Relaxed structures: Co

The outermost plane of Co on both faces of a (0001) film of Co was replaced by Ru, Pd or Ir. The film has 6 atoms in its cell. They relaxed, at the in-plane lattice that an earlier step gave it.

A (0001) film of Co, about 12 Å thick, spin-polarized, relaxed in PBEsol (GPAW):
6
Lattice="2.4545 0 0 -1.2272 2.1256 0 0 0 22.9019" pbc="T T F"
Co 1.227 0.709 6.496
Co 0 1.417 8.436
Co 1.227 0.709 10.467
Co 0 1.417 12.435
Co 1.227 0.709 14.465
Co 0 1.417 16.406

A (0001) film of Co, about 12 Å thick, with Ru for the outermost Co, spin-polarized, relaxed in PBEsol (GPAW):
6
Lattice="2.4545 0 0 -1.2272 2.1256 0 0 0 22.833" pbc="T T F"
Ru 1.227 0.709 6.359
Co 0 1.417 8.432
Co 1.227 0.709 10.417
Co 0 1.417 12.416
Co 1.227 0.709 14.401
Ru 0 1.417 16.474

A (0001) film of Co, about 12 Å thick, with Pd for the outermost Co, spin-polarized, relaxed in PBEsol (GPAW):
6
Lattice="2.4545 0 0 -1.2272 2.1256 0 0 0 22.833" pbc="T T F"
Pd 1.227 0.709 6.219
Co 0 1.417 8.446
Co 1.227 0.709 10.402
Co 0 1.417 12.431
Co 1.227 0.709 14.387
Pd 0 1.417 16.614

A (0001) film of Co, about 12 Å thick, with Ir for the outermost Co, spin-polarized, relaxed in PBEsol (GPAW):
6
Lattice="2.4545 0 0 -1.2272 2.1256 0 0 0 22.833" pbc="T T F"
Ir 1.227 0.709 6.287
Co 0 1.417 8.436
Co 1.227 0.709 10.412
Co 0 1.417 12.421
Co 1.227 0.709 14.397
Ir 0 1.417 16.546
